Trigonal B6N3As2P from first principles

This crystal was built from B2NP (P3m1; itself made from BN by substitution) by replacing 66.7% of the P by As in an ordered pattern.

How was it computed?
VASP relaxed the cell in LDA, with PBE PAW potentials (B, N, P, As), a 520 eV cutoff, Gaussian smearing of 0.1 eV. A copy was also relaxed with the machine-learned potential PET-OMat-S.

Computing times, on virtual CPUs of a shared server
Method | k-points | One run
LDA (VASP) | 7×8×8 | 2.4 min on 1 CPU
PET-OMat-S | n/a | under 1 s on 1 CPU
One run is the wall time to compute the 12-atom cell from scratch, at fixed geometry with those k-points, plus any analysis of its bands, orbitals and charges, which differs between methods.

The formation energy's elemental references include orthorhombic P.

Where are the atoms?
data_B6N3As2P
_symmetry_space_group_name_H-M 'P31m'
_symmetry_Int_Tables_number 157
_cell_length_a 5.07
_cell_length_b 5.07
_cell_length_c 4.932
_cell_angle_alpha 90
_cell_angle_beta 90
_cell_angle_gamma 120
loop_
_atom_site_label
_atom_site_fract_x
_atom_site_fract_y
_atom_site_fract_z
B1 0.3333 0.6667 0.0418
B2 0 0 0.0268
B3 0 0.678 0.4528
N1 0 0.6689 0.1341
As1 0.3333 0.6667 0.6301
P1 0 0 0.6187

What does the calculation predict?
Method | Band gap (eV) | Formation energy (eV/atom) | Volume per atom (Å³) | Bulk modulus (GPa)
LDA | 0.19 | −0.154 | 9.15 | n/a
PET-OMat-S | n/a | 0.015 | 9.51 | 187

What is known of its stability?
At 0 K, LDA finds no imaginary vibration at the zone centre.